Zn4Al3 (P63/m)

The starting structure is a calculated one from the Open Quantum Materials Database.

r2SCAN: meta-GGA DFT (our DFT code), gave the structure
PBEsol: plane-wave DFT (our DFT code), relaxed for itself
SevenNet-l3i5: machine-learned potential, relaxed for itself

Computing times, on virtual CPUs of a shared AMD EPYC server
Method | k-points | One run
r2SCAN (our DFT code) | 6×6×8 | 68 s on 1 CPU
r2SCAN (VASP) | 6×6×8 | not given
PBEsol (our DFT code) | 6×6×8 | 40 s on 1 CPU
r2SCAN (our DFT code, second run) | 6×6×8 | 42 s on 1 CPU
HLE17 (VASP) | 6×6×8 | not given
HSEsol (our DFT code) | 6×6×8 | 73 s on 8 CPUs
HSE06 (our DFT code) | 6×6×8 | 80 s on 8 CPUs
SevenNet-l3i5 | n/a | under 1 s on 1 CPU
One run is the wall time to compute the 14-atom cell from scratch, at fixed geometry with those k-points, plus any analysis of its bands, orbitals and charges, which differs between methods.

The density of states is a broadened average over interpolated bands, and can be 20% or more from the value at the Fermi level itself.

Property | r2SCAN | PBEsol | SevenNet-l3i5
Formation energy (eV/atom) | 0.082 | 0.065 | 0.003
Volume per atom (Å³) | 15.26 | 15.27 | 16.12
Bulk modulus (GPa) | n/a | 81 | 71
Density of states within 0.4 eV of E_F (states/eV per atom) | 0.33 | 0.34 | n/a
Highest phonon at Γ (cm⁻¹) | n/a | 296 | 288

It has no band gap in r2SCAN. It has none in HSEsol or HSE06 either.

At 0 K, SevenNet-l3i5 finds no imaginary vibration in a supercell of 28 atoms. In r2SCAN it is unstable against its elements.

The crystal is hexagonal (P63/m). Its primitive cell in POSCAR format:
Zn4Al3
1.0
7.3161 0 0
-3.6581 6.336 0
0 0 4.6088
Al Zn
6 8
Direct
0.0465 0.8055 0.25
0.9535 0.1945 0.75
0.241 0.0465 0.75
0.759 0.9535 0.25
0.1945 0.241 0.25
0.8055 0.759 0.75
0.3333 0.6667 0.25
0.6667 0.3333 0.75
0.4798 0.0959 0.25
0.5202 0.9041 0.75
0.3839 0.4798 0.75
0.6161 0.5202 0.25
0.9041 0.3839 0.25
0.0959 0.6161 0.75